Relaxed structures: Al2PSb

One point defect at a time was put into Al2PSb: P-on-Al antisite (next to 3 P and 1 Sb); F interstitial. The perfect cell has 28 atoms. Its lattice was held, and the atoms relaxed.

A neutral P-on-Al antisite (next to 3 P and 1 Sb) in Al2PSb (R3m), 28-atom cell, relaxed in PBEsol:
{"group": "R3", "cell": {"a": 10.851, "c": 20.217}, "sites": [["Al", "3a", 0, 0, 0.8664], ["Al", "9b", 0.0437, 0.2345, 0.0165], ["Al", "9b", 0.0473, 0.2397, 0.5299], ["Al", "9b", 0.1407, 0.7079, 0.3494], ["Al", "9b", 0.142, 0.7143, 0.8684], ["P", "3a", 0, 0, 0.3464], ["P", "3a", 0, 0, 0.983], ["P", "9b", 0.0423, 0.2344, 0.6478], ["P", "9b", 0.1342, 0.7178, 0.9854], ["Sb", "3a", 0, 0, 0.4754], ["Sb", "9b", 0.0464, 0.2347, 0.1481], ["Sb", "9b", 0.1421, 0.7121, 0.4808]]}

A neutral F interstitial in Al2PSb (R3m), 28-atom cell, relaxed in PBEsol:
29
Lattice="-4.1013 -4.7358 -6.7391 6.1519 -1.1839 -6.7391 2.0506 -5.9197 6.7391" pbc="T T T"
P 0.025 -4.819 -9.359
P 2.008 -8.354 -9.306
P 4.048 -4.779 -9.35
Al -0.047 -4.787 -6.994
Al 4.088 -4.689 -6.994
Al 1.972 -8.297 -6.941
Sb 4.254 -2.297 -5.972
Sb 4.039 -9.439 -5.857
Sb 2.05 -5.901 -5.906
Sb -2.071 -6.012 -5.85
Al 6.045 -5.973 -3.277
Al 2.005 -5.907 -3.25
Al -0.058 -2.445 -3.283
Al 4.11 -2.41 -3.313
Al 4.06 -9.495 -3.223
Al -2.105 -5.962 -3.213
Al -0.074 -9.524 -3.019
P -0.032 -7.054 -2.609
P 4.02 -7.123 -2.556
P 2.04 -3.553 -2.594
F -0.215 -9.606 -1.178
Al -1.821 -10.529 -0.398
Al -0.018 -7.14 -0.241
Al 4.144 -7.098 -0.187
Al 2.066 -3.621 -0.226
Sb 2.07 -8.326 0.815
Sb -0.046 -4.751 0.81
Sb 4.079 -4.759 0.972
P 1.872 -6.032 4.02
